Relaxed structures: Ti4N

In Ti4N, one N atom in 6 was replaced by F or As. All runs used one cell of 30 atoms, in which the atoms and the lattice relaxed.

Ti4N (Cmmm), relaxed in r2SCAN+D3(BJ)-ATM:
{"group": "Cmmm", "cell": {"a": 6.904, "b": 6.944, "c": 3.007}, "sites": [["N", "2c", 0, 0.5, 0.5], ["Ti", "4h", 0.2029, 0, 0.5], ["Ti", "4i", 0, 0.2958, 0]]}

F substituting for N in Ti4N (Cmmm), 1 in 6, relaxed in r2SCAN:
{"group": "Immm", "cell": {"a": 6.947, "b": 6.968, "c": 18.126}, "sites": [["F", "2a", 0, 0, 0], ["N", "2c", 0, 0, 0.5], ["N", "4i", 0, 0, 0.166], ["N", "4i", 0, 0, 0.3337], ["Ti", "4e", 0.1956, 0.5, 0.5], ["Ti", "4f", 0.2034, 0.5, 0], ["Ti", "8l", 0, 0.2038, 0.2499], ["Ti", "8l", 0, 0.2046, 0.4173], ["Ti", "8l", 0, 0.2174, 0.0885], ["Ti", "8m", 0.204, 0.5, 0.1678], ["Ti", "8m", 0.204, 0.5, 0.3338]]}

F substituting for N in Ti4N (Cmmm), 1 in 6, relaxed in PBEsol:
{"group": "Immm", "cell": {"a": 6.889, "b": 6.913, "c": 17.975}, "sites": [["F", "2a", 0, 0, 0], ["N", "2c", 0, 0, 0.5], ["N", "4i", 0, 0, 0.1664], ["N", "4i", 0, 0, 0.3337], ["Ti", "4g", 0, 0.3038, 0], ["Ti", "4h", 0, 0.2959, 0.5], ["Ti", "8l", 0, 0.2949, 0.1662], ["Ti", "8l", 0, 0.2954, 0.3323], ["Ti", "8m", 0.2048, 0, 0.2499], ["Ti", "8m", 0.2056, 0, 0.4174], ["Ti", "8m", 0.2174, 0, 0.0882]]}

F substituting for N in Ti4N (Cmmm), 1 in 6, relaxed in r2SCAN+D3(BJ)-ATM:
{"group": "Immm", "cell": {"a": 6.925, "b": 6.937, "c": 18.061}, "sites": [["F", "2a", 0, 0, 0], ["N", "2c", 0, 0, 0.5], ["N", "4i", 0, 0, 0.1659], ["N", "4i", 0, 0, 0.3336], ["Ti", "4e", 0.1957, 0.5, 0.5], ["Ti", "4f", 0.2031, 0.5, 0], ["Ti", "8l", 0, 0.2044, 0.2499], ["Ti", "8l", 0, 0.2053, 0.4173], ["Ti", "8l", 0, 0.2179, 0.0882], ["Ti", "8m", 0.2038, 0.5, 0.1678], ["Ti", "8m", 0.2039, 0.5, 0.3337]]}

As substituting for N in Ti4N (Cmmm), 1 in 6, relaxed in r2SCAN:
{"group": "Immm", "cell": {"a": 6.89, "b": 7.119, "c": 18.592}, "sites": [["As", "2a", 0, 0, 0], ["N", "2c", 0, 0, 0.5], ["N", "4i", 0, 0, 0.1696], ["N", "4i", 0, 0, 0.3334], ["Ti", "4g", 0, 0.3233, 0], ["Ti", "4h", 0, 0.2888, 0.5], ["Ti", "8l", 0, 0.2913, 0.3296], ["Ti", "8l", 0, 0.2935, 0.1667], ["Ti", "8m", 0.2031, 0, 0.4164], ["Ti", "8m", 0.2068, 0, 0.2522], ["Ti", "8m", 0.2271, 0, 0.0978]]}

As substituting for N in Ti4N (Cmmm), 1 in 6, relaxed in PBEsol:
{"group": "Immm", "cell": {"a": 6.814, "b": 7.078, "c": 18.438}, "sites": [["As", "2a", 0, 0, 0], ["N", "2c", 0, 0, 0.5], ["N", "4i", 0, 0, 0.1699], ["N", "4i", 0, 0, 0.3335], ["Ti", "4g", 0, 0.324, 0], ["Ti", "4h", 0, 0.289, 0.5], ["Ti", "8l", 0, 0.2908, 0.3292], ["Ti", "8l", 0, 0.2923, 0.1661], ["Ti", "8m", 0.2034, 0, 0.4164], ["Ti", "8m", 0.2076, 0, 0.2523], ["Ti", "8m", 0.2289, 0, 0.098]]}

As substituting for N in Ti4N (Cmmm), 1 in 6, relaxed in r2SCAN+D3(BJ)-ATM:
{"group": "Immm", "cell": {"a": 6.859, "b": 7.094, "c": 18.523}, "sites": [["As", "2a", 0, 0, 0], ["N", "2c", 0, 0, 0.5], ["N", "4i", 0, 0, 0.1696], ["N", "4i", 0, 0, 0.3335], ["Ti", "4g", 0, 0.3233, 0], ["Ti", "4h", 0, 0.2894, 0.5], ["Ti", "8l", 0, 0.2915, 0.3295], ["Ti", "8l", 0, 0.2937, 0.1666], ["Ti", "8m", 0.2038, 0, 0.4164], ["Ti", "8m", 0.2075, 0, 0.2523], ["Ti", "8m", 0.2278, 0, 0.0977]]}
